Relaxed structures: Ti3NbPd2

In Ti3NbPd2, every Pd atom was replaced by Ni, Cu or Zn. Each began in the structure of Ti3NbPd2, and the atoms and the lattice relaxed within its symmetry.

Ti3NbPd2 (P4/mmm), relaxed in BEEF-vdW (VASP):
{"group": "P4/mmm", "cell": {"a": 3.253, "c": 9.373}, "sites": [["Nb", "1d", 0.5, 0.5, 0.5], ["Pd", "2h", 0.5, 0.5, 0.1582], ["Ti", "1a", 0, 0, 0], ["Ti", "2g", 0, 0, 0.3342]]}

Ti3NbPd2 (P4/mmm), relaxed in HSEsol (our DFT code):
{"group": "P4/mmm", "cell": {"a": 3.194, "c": 9.22}, "sites": [["Nb", "1d", 0.5, 0.5, 0.5], ["Pd", "2h", 0.5, 0.5, 0.155], ["Ti", "1a", 0, 0, 0], ["Ti", "2g", 0, 0, 0.3345]]}

Ti3NbPd2 (P4/mmm), relaxed in HSE06 (our DFT code):
{"group": "P4/mmm", "cell": {"a": 3.222, "c": 9.315}, "sites": [["Nb", "1d", 0.5, 0.5, 0.5], ["Pd", "2h", 0.5, 0.5, 0.1547], ["Ti", "1a", 0, 0, 0], ["Ti", "2g", 0, 0, 0.3348]]}

Ti3NbNi2 (P4/mmm), unstable to distortion according to a learned potential, relaxed in BEEF-vdW (VASP):
{"group": "P4/mmm", "cell": {"a": 3.112, "c": 9.288}, "sites": [["Nb", "1d", 0.5, 0.5, 0.5], ["Ni", "2h", 0.5, 0.5, 0.1508], ["Ti", "1a", 0, 0, 0], ["Ti", "2g", 0, 0, 0.3159]]}

Ti3NbNi2 (P4/mmm), unstable to distortion according to a learned potential, relaxed in HSEsol (our DFT code):
{"group": "P4/mmm", "cell": {"a": 3.053, "c": 9.202}, "sites": [["Nb", "1d", 0.5, 0.5, 0.5], ["Ni", "2h", 0.5, 0.5, 0.146], ["Ti", "1a", 0, 0, 0], ["Ti", "2g", 0, 0, 0.3125]]}

Ti3NbCu2 (P4/mmm), relaxed in BEEF-vdW (VASP):
{"group": "P4/mmm", "cell": {"a": 3.165, "c": 9.424}, "sites": [["Cu", "2h", 0.5, 0.5, 0.1612], ["Nb", "1d", 0.5, 0.5, 0.5], ["Ti", "1a", 0, 0, 0], ["Ti", "2g", 0, 0, 0.3262]]}

Ti3NbZn2 (P4/mmm), relaxed in BEEF-vdW (VASP):
{"group": "P4/mmm", "cell": {"a": 3.249, "c": 9.35}, "sites": [["Nb", "1d", 0.5, 0.5, 0.5], ["Ti", "1a", 0, 0, 0], ["Ti", "2g", 0, 0, 0.3327], ["Zn", "2h", 0.5, 0.5, 0.1655]]}

Ti3NbZn2 (P4/mmm), relaxed in r2SCAN (our DFT code):
{"group": "P4/mmm", "cell": {"a": 3.204, "c": 9.407}, "sites": [["Nb", "1d", 0.5, 0.5, 0.5], ["Ti", "1a", 0, 0, 0], ["Ti", "2g", 0, 0, 0.3304], ["Zn", "2h", 0.5, 0.5, 0.1649]]}

Ti3NbZn2 (P4/mmm), relaxed in HSEsol (our DFT code):
{"group": "P4/mmm", "cell": {"a": 3.158, "c": 9.481}, "sites": [["Nb", "1d", 0.5, 0.5, 0.5], ["Ti", "1a", 0, 0, 0], ["Ti", "2g", 0, 0, 0.3313], ["Zn", "2h", 0.5, 0.5, 0.1649]]}

Ti3NbZn2 (P4/mmm), relaxed in HSE06 (our DFT code):
{"group": "P4/mmm", "cell": {"a": 3.179, "c": 9.647}, "sites": [["Nb", "1d", 0.5, 0.5, 0.5], ["Ti", "1a", 0, 0, 0], ["Ti", "2g", 0, 0, 0.332], ["Zn", "2h", 0.5, 0.5, 0.1652]]}

Ti3NbCu2 (P4/mmm), held on the lattice of Ti3NbPd2, spin-polarized, relaxed in PBEsol (our DFT code):
{"group": "P4/mmm", "cell": {"a": 3.204, "c": 9.195}, "sites": [["Cu", "2h", 0.5, 0.5, 0.1595], ["Nb", "1d", 0.5, 0.5, 0.5], ["Ti", "1a", 0, 0, 0], ["Ti", "2g", 0, 0, 0.3263]]}

Ti3NbCu2 (P4/mmm), held on the lattice of Ti3NbPd2, spin-polarized, relaxed in BEEF-vdW (VASP):
{"group": "P4/mmm", "cell": {"a": 3.253, "c": 9.373}, "sites": [["Cu", "2h", 0.5, 0.5, 0.164], ["Nb", "1d", 0.5, 0.5, 0.5], ["Ti", "1a", 0, 0, 0], ["Ti", "2g", 0, 0, 0.3281]]}

Ti3NbCu2 (P4/mmm), held on the lattice of Ti3NbPd2, spin-polarized, relaxed in HSE06 (our DFT code) (doubtful):
{"group": "P4/mmm", "cell": {"a": 3.222, "c": 9.314}, "sites": [["Cu", "2h", 0.5, 0.5, 0.168], ["Nb", "1d", 0.5, 0.5, 0.5], ["Ti", "1a", 0, 0, 0], ["Ti", "2g", 0, 0, 0.3226]]}
